Computed properties of Ba3Sr3Pb2SO (I-42m)

This crystal was derived from Ba3Sr3Pb2O2 (P-4m2; itself made from Ba3PbO by substitution) by replacing 50% of the O by S in an ordered pattern.

VASP relaxed the cell in PBE, with PBE PAW potentials (O, S, Sr_sv, Ba_sv, Pb_d), a 520 eV cutoff, Gaussian smearing of 0.1 eV. A copy was also relaxed with the machine-learned potential SevenNet-0.

Computing times, on virtual CPUs of a shared server
Method | k-points | One run
PBE (VASP) | 4×4×4 | 4.7 min on 16 CPUs
revTPSS (VASP) | 4×4×4 | 7 min on 16 CPUs
HSE06 (VASP) | 2×2×2 | 8.7 min on 16 CPUs
SevenNet-0 | n/a | under 1 s on 1 CPU
One run is the wall time to compute the 20-atom cell from scratch, at fixed geometry with those k-points, plus any analysis of its bands, orbitals and charges, which differs between methods.

A machine-learned potential finds that this structure, once disturbed, distorts and gains at least 17 meV per atom. The formation energy's elemental references include the S8 molecule.

The crystal is tetragonal (I-42m). Its primitive cell in POSCAR format:
Ba3Sr3Pb2SO
1.0
-5.6343 5.6343 0
-5.6343 -5.6343 0
5.6343 0 11.2797
S O Sr Ba Pb
2 2 6 6 4
Direct
0.1328 0.6328 0.2656
0.8672 0.3672 0.7344
0.6292 0.1292 0.2584
0.3708 0.8708 0.7416
0.3899 0.8899 0.2586
0.8687 0.3687 0.2586
0.1313 0.1101 0.7414
0.6101 0.6313 0.7414
0.258 0.758 0.516
0.742 0.242 0.484
0.8616 0.8889 0.2505
0.3889 0.3616 0.2505
0 0.5 0
0.5 0 0
0.6111 0.1111 0.7495
0.1384 0.6384 0.7495
0 0 0
0.5 0.5 0
0.25 0.25 0.5
0.75 0.75 0.5

At 0 K, SevenNet-0 finds a vibration that is very soft or unstable.

Method | Formation energy (eV/atom) | Volume per atom (Å³)
PBE | −1.203 | 35.81
SevenNet-0 | −1.226 | 34.54

It has no band gap in PBE.